Relaxed structures: CoPd

Films of CoPd with (001) faces were cut to different thicknesses. Each has the bulk's composition, and bare surfaces. Indices refer to the conventional cell of the ordered crystal (C2/m). On the cubic axes of the simpler crystal in which Co and Pd aren't told apart, (001) is of the type {311}. The in-plane lattice was held at the bulk's, and all atoms relaxed.

CoPd (C2/m), spin-polarized, relaxed in PBEsol (Quantum ESPRESSO):
{"group": "C2/m", "cell": {"a": 8.806, "b": 2.648, "c": 4.493, "beta": 103.36}, "sites": [["Co", "4i", 0.1379, 0, 0.3723], ["Pd", "4i", 0.1166, 0.5, 0.8521]]}

The (001) surface of CoPd (C2/m), 4.4 Å film, spin-polarized, relaxed in PBEsol (Quantum ESPRESSO):
4
Lattice="4.5976 0.0025 0 -0.7638 2.5352 0 0 0 16.09" pbc="T T F"
Pd 0.703 1.594 6.62
Co 2.989 2.283 7.444
Co 1.818 0.548 8.646
Pd 4.105 1.237 9.47

The (001) surface of CoPd (C2/m), 8.7 Å film, spin-polarized, relaxed in PBEsol (Quantum ESPRESSO):
8
Lattice="4.5976 0.0025 0 -0.7638 2.5352 0 0 0 20.4627" pbc="T T F"
Pd 0.703 1.595 6.588
Co 3.012 2.29 7.466
Co 1.781 0.537 8.608
Pd 4.06 1.223 9.582
Pd 1.721 1.901 10.881
Co 0.166 0.05 11.855
Co 2.769 0.834 12.996
Pd 0.48 1.527 13.875

The (001) surface of CoPd (C2/m), 13.1 Å film, spin-polarized, relaxed in PBEsol (Quantum ESPRESSO):
12
Lattice="4.5976 0.0025 0 -0.7638 2.5352 0 0 0 24.8354" pbc="T T F"
Pd 0.704 1.595 6.572
Co 3.02 2.293 7.479
Co 1.768 0.533 8.593
Pd 4.047 1.219 9.589
Pd 1.71 1.898 10.877
Co 0.174 0.052 11.857
Co 2.747 0.828 12.978
Pd 0.447 1.517 13.959
Pd 2.708 2.198 15.246
Co 1.153 0.347 16.242
Co 3.734 1.125 17.357
Pd 1.453 1.82 18.263

The (001) surface of CoPd (C2/m), 17.5 Å film, spin-polarized, relaxed in PBEsol (Quantum ESPRESSO):
16
Lattice="4.5976 0.0025 0 -0.7638 2.5352 0 0 0 29.2081" pbc="T T F"
Pd 0.698 1.593 6.57
Co 3.012 2.29 7.474
Co 1.761 0.531 8.59
Pd 4.039 1.217 9.586
Pd 1.7 1.895 10.875
Co 0.162 0.049 11.857
Co 2.739 0.825 12.976
Pd 0.434 1.513 13.958
Pd 2.697 2.195 15.251
Co 1.156 0.348 16.232
Co 3.732 1.124 17.351
Pd 1.43 1.814 18.333
Pd 3.689 2.494 19.622
Co 2.133 0.643 20.618
Co 0.118 1.418 21.735
Pd 2.433 2.116 22.638
